Relaxed structures: InSn

In InSn, every Sn atom was replaced by Sc or Ga. Each began in the structure of InSn, and the atoms and the lattice relaxed within its symmetry.

InSn (P4/mmm), relaxed in r2SCAN (VASP):
{"group": "P4/mmm", "cell": {"a": 3.193, "c": 5.306}, "sites": [["In", "1a", 0, 0, 0], ["Sn", "1d", 0.5, 0.5, 0.5]]}

InSn (P4/mmm), relaxed in PBEsol (VASP):
{"group": "P4/mmm", "cell": {"a": 3.209, "c": 5.078}, "sites": [["In", "1a", 0, 0, 0], ["Sn", "1d", 0.5, 0.5, 0.5]]}

InSn (P4/mmm), relaxed in LDA (GPAW):
{"group": "P4/mmm", "cell": {"a": 3.161, "c": 5.029}, "sites": [["In", "1a", 0, 0, 0], ["Sn", "1d", 0.5, 0.5, 0.5]]}

InSc (P4/mmm), relaxed in LDA (GPAW):
{"group": "P4/mmm", "cell": {"a": 3.145, "c": 4.168}, "sites": [["In", "1a", 0, 0, 0], ["Sc", "1d", 0.5, 0.5, 0.5]]}

InGa (P4/mmm), unstable to distortion according to a learned potential, relaxed in r2SCAN (VASP):
{"group": "P4/mmm", "cell": {"a": 3.28, "c": 4.126}, "sites": [["Ga", "1d", 0.5, 0.5, 0.5], ["In", "1a", 0, 0, 0]]}

InGa (P4/mmm), unstable to distortion according to a learned potential, relaxed in PBEsol (VASP):
{"group": "P4/mmm", "cell": {"a": 3.261, "c": 4.088}, "sites": [["Ga", "1d", 0.5, 0.5, 0.5], ["In", "1a", 0, 0, 0]]}

InGa (P4/mmm), unstable to distortion according to a learned potential, relaxed in LDA (GPAW):
{"group": "P4/mmm", "cell": {"a": 3.216, "c": 4.03}, "sites": [["Ga", "1d", 0.5, 0.5, 0.5], ["In", "1a", 0, 0, 0]]}

InGa (P4/mmm), held on the lattice of InSn, relaxed in r2SCAN (VASP):
{"group": "P4/mmm", "cell": {"a": 3.193, "c": 5.309}, "sites": [["Ga", "1d", 0.5, 0.5, 0.5], ["In", "1a", 0, 0, 0]]}

InGa (P4/mmm), held on the lattice of InSn, relaxed in PBEsol (VASP):
{"group": "P4/mmm", "cell": {"a": 3.209, "c": 5.078}, "sites": [["Ga", "1d", 0.5, 0.5, 0.5], ["In", "1a", 0, 0, 0]]}

InGa (P4/mmm), held on the lattice of InSn, relaxed in LDA (GPAW):
{"group": "P4/mmm", "cell": {"a": 3.162, "c": 5.027}, "sites": [["Ga", "1d", 0.5, 0.5, 0.5], ["In", "1a", 0, 0, 0]]}
